Relaxed structures: FePt3

Hydrostatic pressure was applied to FePt3. The atoms and the lattice relaxed at each pressure.

FePt3 (Pm-3m), at 2.5 GPa, spin-polarized, not the ground state, relaxed in r2SCAN (VASP):
{"group": "Pm-3m", "cell": {"a": 3.878}, "sites": [["Fe", "1a", 0, 0, 0], ["Pt", "3c", 0, 0.5, 0.5]]}

FePt3 (Pm-3m), at 2.5 GPa, spin-polarized, not the ground state, relaxed in PBEsol (GPAW):
{"group": "Pm-3m", "cell": {"a": 3.85}, "sites": [["Fe", "1a", 0, 0, 0], ["Pt", "3c", 0, 0.5, 0.5]]}

FePt3 (Pm-3m), at 5 GPa, spin-polarized, not the ground state, relaxed in r2SCAN (VASP):
{"group": "Pm-3m", "cell": {"a": 3.865}, "sites": [["Fe", "1a", 0, 0, 0], ["Pt", "3c", 0, 0.5, 0.5]]}

FePt3 (Pm-3m), at 5 GPa, spin-polarized, not the ground state, relaxed in PBEsol (GPAW):
{"group": "Pm-3m", "cell": {"a": 3.838}, "sites": [["Fe", "1a", 0, 0, 0], ["Pt", "3c", 0, 0.5, 0.5]]}

FePt3 (Pm-3m), at 7.5 GPa, spin-polarized, not the ground state, relaxed in r2SCAN (VASP):
{"group": "Pm-3m", "cell": {"a": 3.854}, "sites": [["Fe", "1a", 0, 0, 0], ["Pt", "3c", 0, 0.5, 0.5]]}

FePt3 (Pm-3m), at 7.5 GPa, spin-polarized, not the ground state, relaxed in PBEsol (GPAW):
{"group": "Pm-3m", "cell": {"a": 3.827}, "sites": [["Fe", "1a", 0, 0, 0], ["Pt", "3c", 0, 0.5, 0.5]]}

FePt3 (Pm-3m), at 10 GPa, spin-polarized, not the ground state, relaxed in r2SCAN (VASP):
{"group": "Pm-3m", "cell": {"a": 3.843}, "sites": [["Fe", "1a", 0, 0, 0], ["Pt", "3c", 0, 0.5, 0.5]]}

FePt3 (Pm-3m), at 10 GPa, spin-polarized, not the ground state, relaxed in PBEsol (GPAW):
{"group": "Pm-3m", "cell": {"a": 3.816}, "sites": [["Fe", "1a", 0, 0, 0], ["Pt", "3c", 0, 0.5, 0.5]]}
